Relaxed structures: NiAs

In NiAs, every Ni atom was replaced by Ti or Co. Each began in the structure of NiAs, and the atoms and the lattice relaxed within its symmetry.

NiAs (P63/mmc), relaxed in PW91 (SIESTA):
{"group": "P6_3/mmc", "cell": {"a": 3.663, "c": 5.079}, "sites": [["As", "2c", "1/3", "2/3", 0.25], ["Ni", "2a", 0, 0, 0]]}

TiAs (P63/mmc), relaxed in PBE (VASP):
{"group": "P6_3/mmc", "cell": {"a": 3.663, "c": 6.122}, "sites": [["As", "2c", "1/3", "2/3", 0.25], ["Ti", "2a", 0, 0, 0]]}

CoAs (P63/mmc), unstable to distortion according to a learned potential, relaxed in PBE (VASP):
{"group": "P6_3/mmc", "cell": {"a": 3.559, "c": 5.024}, "sites": [["As", "2c", "1/3", "2/3", 0.25], ["Co", "2a", 0, 0, 0]]}

CoAs (P63/mmc), unstable to distortion according to a learned potential, relaxed in PW91 (SIESTA):
{"group": "P6_3/mmc", "cell": {"a": 3.583, "c": 5.051}, "sites": [["As", "2c", "1/3", "2/3", 0.25], ["Co", "2a", 0, 0, 0]]}
